Relaxed structures: MgMoF6

In MgMoF6, one F atom in 24 (site 1 of 2) was replaced by O or S. All runs used one cell of 32 atoms, in which the atoms and the lattice relaxed.

MgMoF6 (C2/m), spin-polarized, relaxed in r2SCAN+D3(BJ):
{"group": "C2/m", "cell": {"a": 5.008, "b": 8.227, "c": 5.009, "beta": 102.48}, "sites": [["F", "4i", 0.2478, 0.5, 0.2521], ["F", "8j", 0.2474, 0.3511, 0.7475], ["Mg", "2a", 0, 0, 0], ["Mo", "2d", 0, 0.5, 0.5]]}

MgMoF6 (C2/m), spin-polarized, relaxed in rVV10:
{"group": "C2/m", "cell": {"a": 5.065, "b": 8.273, "c": 5.067, "beta": 102.4}, "sites": [["F", "4i", 0.2489, 0.5, 0.2526], ["F", "8j", 0.2469, 0.3498, 0.7483], ["Mg", "2a", 0, 0, 0], ["Mo", "2d", 0, 0.5, 0.5]]}

MgMoF6 (C2/m), spin-polarized, relaxed in r2SCAN+rVV10:
{"group": "C2/m", "cell": {"a": 5.002, "b": 8.142, "c": 5.004, "beta": 102.46}, "sites": [["F", "4i", 0.248, 0.5, 0.2521], ["F", "8j", 0.2475, 0.3495, 0.7477], ["Mg", "2a", 0, 0, 0], ["Mo", "2d", 0, 0.5, 0.5]]}

O substituting for F (site 1 of 2) in MgMoF6 (C2/m), 1 in 24, spin-polarized, relaxed in r2SCAN+D3(BJ):
32
Lattice="-3.6025 4.1311 4.8531 -3.6025 -4.1311 4.8531 6.3847 -4.1311 4.9188" pbc="T T T"
F -2.077 -1.228 3.627
O 0.502 0 3.595
F -2.077 1.228 3.627
F 0.395 -2.904 3.651
Mg -3.581 -4.131 4.853
Mg 1.332 -4.131 4.93
Mg -1.108 0 4.875
F -0.196 -4.131 6.149
F -2.57 -2.894 6.082
F 2.375 -2.904 6.125
F -0.119 -1.224 6.106
F -2.642 0 6.086
F -0.119 1.224 6.106
F -2.57 2.894 6.082
F 4.879 -4.131 6.15
Mo 3.343 -4.131 7.331
Mo -4.16 0 7.281
Mo 0.828 0 7.335
Mo -1.777 -4.131 7.399
F 1.799 -7.037 8.544
F -0.678 -5.367 8.475
F 1.843 -4.131 8.546
F -0.678 -2.895 8.475
F -3.208 -1.227 8.504
F 1.799 -1.225 8.544
F -5.682 0 8.465
F -0.696 0 8.529
Mg 0.285 -4.131 9.739
F 1.266 -5.358 10.982
F -1.264 -4.131 10.963
F 1.266 -2.904 10.982
F -1.227 -1.227 10.978

O substituting for F (site 1 of 2) in MgMoF6 (C2/m), 1 in 24, spin-polarized, relaxed in rVV10:
32
Lattice="-3.6392 4.1539 4.9081 -3.6392 -4.1539 4.9081 6.4612 -4.1539 4.983" pbc="T T T"
O 0.505 0 3.637
F 0.4 -2.91 3.699
F -2.099 -1.245 3.671
F -2.099 1.245 3.671
Mg -1.113 0 4.93
Mg 1.351 -4.154 4.991
F -0.189 -4.154 6.225
F 4.943 -4.154 6.227
F -2.595 -2.898 6.15
F 2.41 -2.91 6.197
F -0.112 -1.242 6.174
F -2.66 0 6.158
F -0.112 1.242 6.174
F -2.595 2.898 6.15
Mo 3.387 -4.154 7.421
Mo -4.2 0 7.364
Mo 0.843 0 7.423
Mo -1.79 -4.154 7.485
F -0.682 -5.409 8.581
F 1.865 -4.154 8.646
F -0.682 -2.899 8.581
F -3.24 -1.244 8.607
F -5.743 0 8.561
F -0.701 0 8.629
F 1.823 -7.065 8.651
F 1.823 -1.243 8.651
Mg -7.257 0 9.815
Mg 0.296 -4.154 9.855
F 1.294 -5.398 11.11
F -1.263 -4.154 11.096
F 1.294 -2.909 11.11
F -1.229 -1.244 11.105

O substituting for F (site 1 of 2) in MgMoF6 (C2/m), 1 in 24, spin-polarized, relaxed in r2SCAN+rVV10:
32
Lattice="-3.5978 4.0898 4.8482 -3.5978 -4.0898 4.8482 6.3785 -4.0898 4.9154" pbc="T T T"
F 0.396 -2.863 3.648
F -2.073 -1.228 3.624
O 0.5 0 3.593
F -2.073 1.228 3.624
Mg -3.577 -4.09 4.848
Mg 1.332 -4.09 4.926
Mg -1.105 0 4.87
F -0.194 -4.09 6.143
F 4.876 -4.09 6.145
F -2.567 -2.852 6.075
F 2.373 -2.862 6.119
F -0.119 -1.225 6.1
F -2.637 0 6.079
F -0.119 1.225 6.1
F -2.567 2.852 6.075
Mo 3.341 -4.09 7.325
Mo -4.154 0 7.274
Mo 0.828 0 7.328
Mo -1.774 -4.09 7.392
F 1.799 -6.954 8.538
F -0.675 -5.327 8.467
F 1.841 -4.09 8.54
F -0.675 -2.853 8.467
F -3.202 -1.227 8.496
F 1.799 -1.226 8.538
F -5.676 0 8.457
F -0.695 0 8.523
Mg 0.286 -4.09 9.73
F 1.266 -5.318 10.972
F -1.26 -4.09 10.952
F 1.266 -2.862 10.972
F -1.225 -1.227 10.967

S substituting for F (site 1 of 2) in MgMoF6 (C2/m), 1 in 24, spin-polarized, relaxed in r2SCAN+D3(BJ):
32
Lattice="-3.7697 4.1739 4.9828 -3.7697 -4.1739 4.9828 6.4342 -4.1739 4.8674" pbc="T T T"
Mg -0.008 0 0.054
F 0.291 -2.957 3.702
S 0.444 0 3.667
F -2.266 -1.227 3.785
F -2.266 1.227 3.785
Mg -1.517 0 5.196
F -2.581 -2.932 6.046
F -2.581 2.932 6.046
F -0.132 -4.174 6.115
F 2.362 -2.945 6.131
F 4.87 -4.174 6.225
F -0.334 -1.216 6.271
F -3.017 0 6.317
F -0.334 1.216 6.271
Mo -1.706 -4.174 7.348
Mo 3.276 -4.174 7.376
Mo 0.72 0 7.427
Mo -4.525 0 7.539
F -0.631 -5.415 8.489
F -0.631 -2.932 8.489
F 1.788 -4.174 8.614
F -0.82 0 8.637
F 1.673 -7.129 8.653
F -3.478 -1.217 8.685
F 1.673 -1.219 8.653
F -6.073 0 8.656
Mg 0.134 -4.174 9.829
Mg -2.393 0 9.867
F 1.01 -5.402 11.138
F -1.565 -4.174 11.14
F 1.01 -2.946 11.138
F -1.407 -1.228 11.114

S substituting for F (site 1 of 2) in MgMoF6 (C2/m), 1 in 24, spin-polarized, relaxed in rVV10:
32
Lattice="-3.8088 4.186 5.0394 -3.8088 -4.186 5.0394 6.5111 -4.186 4.9302" pbc="T T T"
Mg -0.008 0 0.055
F 0.295 -2.951 3.749
S 0.449 0 3.711
F -2.284 -1.244 3.828
F -2.284 1.244 3.828
Mg -1.531 0 5.257
F -2.612 -2.925 6.117
F -2.612 2.925 6.117
F -0.126 -4.186 6.191
F 2.398 -2.94 6.202
F 4.939 -4.186 6.305
F -0.328 -1.233 6.338
F -0.328 1.233 6.338
F -3.04 0 6.39
Mo -1.723 -4.186 7.437
Mo 3.321 -4.186 7.465
Mo 0.732 0 7.516
Mo -4.571 0 7.624
F -0.637 -5.446 8.599
F -0.637 -2.926 8.599
F 1.811 -4.186 8.714
F -0.829 0 8.74
F 1.698 -7.137 8.759
F -3.513 -1.235 8.788
F 1.698 -1.235 8.759
F -6.134 0 8.759
Mg 0.142 -4.186 9.946
Mg -2.415 0 9.984
F -1.411 -1.246 11.242
F 1.029 -5.431 11.268
F -1.577 -4.186 11.266
F 1.029 -2.941 11.268

S substituting for F (site 1 of 2) in MgMoF6 (C2/m), 1 in 24, spin-polarized, relaxed in r2SCAN+rVV10:
32
Lattice="-3.7642 4.1324 4.9772 -3.7642 -4.1324 4.9772 6.4292 -4.1324 4.865" pbc="T T T"
Mg -0.01 0 0.057
F 0.291 -2.916 3.702
S 0.442 0 3.663
F -2.262 -1.227 3.78
F -2.262 1.227 3.78
Mg -1.514 0 5.191
F -2.576 -2.889 6.038
F -2.576 2.889 6.038
F -0.127 -4.132 6.11
F 2.36 -2.903 6.125
F 4.866 -4.132 6.219
F -0.329 -1.216 6.262
F -3.012 0 6.312
F -0.329 1.216 6.262
Mo -1.701 -4.132 7.341
Mo 3.273 -4.132 7.371
Mo 0.724 0 7.419
Mo -4.521 0 7.533
F -0.627 -5.374 8.483
F -0.627 -2.89 8.483
F 1.676 -7.046 8.646
F 1.787 -4.132 8.61
F 1.676 -1.219 8.646
F -6.07 0 8.647
F -0.816 0 8.628
F -3.473 -1.216 8.679
Mg 0.134 -4.132 9.823
Mg -2.385 0 9.855
F 1.013 -5.362 11.129
F -1.555 -4.132 11.127
F 1.013 -2.903 11.129
F -1.405 -1.23 11.102
